Relaxed structures: Ge5Si9

One point defect at a time was put into Ge5Si9: Si vacancy (site 2 of 5); Ge vacancy (site 1 of 3); Ge vacancy (site 2 of 3). The perfect cell has 28 atoms. Its lattice was held, and the atoms relaxed.

A neutral Si vacancy (site 2 of 5) in Ge5Si9 (C2), 28-atom cell, spin-polarized, relaxed in PBE (GPAW):
27
Lattice="-6.2296 -2.7859 0.0001 -4.9836 2.7859 -8.7206 1.246 -5.5718 -8.7207" pbc="T T T"
Si -5.005 -2.868 -14.937
Si -6.875 -4.196 -14.307
Si -8.701 -2.79 -13.687
Ge -4.375 -1.404 -13.09
Si -6.241 -5.638 -12.521
Si -1.834 -4.359 -12.039
Si -8.102 -1.379 -11.856
Si -3.656 -2.916 -11.301
Ge -5.621 -4.204 -10.63
Si -1.28 -5.519 -10.019
Si -7.486 -2.759 -10.018
Ge -3.093 -1.444 -9.382
Ge -3.12 -6.989 -9.341
Si -4.991 -5.563 -8.717
Si -4.962 -0.012 -8.699
Ge -0.654 -4.146 -8.057
Ge -6.872 -1.397 -8.093
Si -8.758 -0.025 -7.401
Si -2.509 -2.656 -7.341
Ge -4.374 -4.155 -6.825
Ge -4.335 1.234 -6.678
Si -6.273 -2.756 -6.167
Si -1.98 -1.21 -5.454
Ge -5.42 -1.211 -4.469
Si -1.298 -2.753 -3.749
Si -4.947 -2.748 -2.571
Ge -0.615 -1.349 -1.864

A neutral Ge vacancy (site 1 of 3) in Ge5Si9 (C2), 28-atom cell, relaxed in PBE (GPAW):
27
Lattice="-6.2296 -2.7859 0.0001 -4.9836 2.7859 -8.7206 1.246 -5.5718 -8.7207" pbc="T T T"
Si -4.874 -3.211 -15.276
Si -6.862 -4.294 -14.382
Si -8.652 -2.85 -13.73
Ge -4.318 -1.576 -13.27
Si -6.241 -5.56 -12.463
Si -8.087 -1.424 -11.881
Si -1.893 -4.115 -11.844
Si -3.734 -2.702 -11.168
Ge -5.605 -4.152 -10.576
Si -1.293 -5.583 -10.046
Si -7.467 -2.689 -9.958
Ge -3.114 -7.082 -9.276
Ge -3.197 -1.173 -9.195
Si -4.972 -5.604 -8.728
Si -5.117 0.445 -8.326
Ge -0.635 -4.221 -8.125
Ge -6.872 -1.309 -8.025
Si -2.474 -2.724 -7.418
Si -8.937 -0.255 -7.297
Ge -4.329 -4.191 -6.846
Si -6.219 -2.801 -6.212
Si -1.858 -1.34 -5.561
Si -3.666 0.184 -5.094
Ge -5.54 -1.308 -4.411
Si -1.234 -2.87 -3.808
Si -4.931 -2.801 -2.539
Ge -0.611 -1.407 -1.88

A neutral Ge vacancy (site 2 of 3) in Ge5Si9 (C2), 28-atom cell, relaxed in PBE (GPAW):
27
Lattice="-6.2296 -2.7859 0.0001 -4.9836 2.7859 -8.7206 1.246 -5.5718 -8.7207" pbc="T T T"
Si -4.999 -2.864 -14.925
Si -6.876 -4.224 -14.363
Si -8.673 -2.764 -13.678
Ge -4.321 -1.415 -13.08
Si -6.187 -5.942 -12.814
Si -1.877 -4.289 -11.885
Si -8.055 -1.334 -11.846
Si -3.693 -2.879 -11.257
Ge -5.594 -4.362 -10.787
Si -7.454 -2.826 -10.066
Si -1.201 -5.507 -9.965
Ge -3.12 -6.906 -9.354
Ge -3.107 -1.424 -9.373
Si -4.958 0.04 -8.764
Si -5.007 -5.46 -8.67
Ge -6.855 -1.393 -8.12
Ge -0.611 -4.15 -8.037
Si -8.781 -0.034 -7.475
Si -2.477 -2.695 -7.389
Ge -4.46 -3.968 -6.692
Ge -4.379 1.219 -6.713
Si -6.436 -2.409 -5.879
Si -1.89 -1.333 -5.513
Si -3.907 -0.364 -4.708
Si -1.206 -2.773 -3.751
Si -4.838 -2.524 -2.745
Ge -0.511 -1.244 -1.966
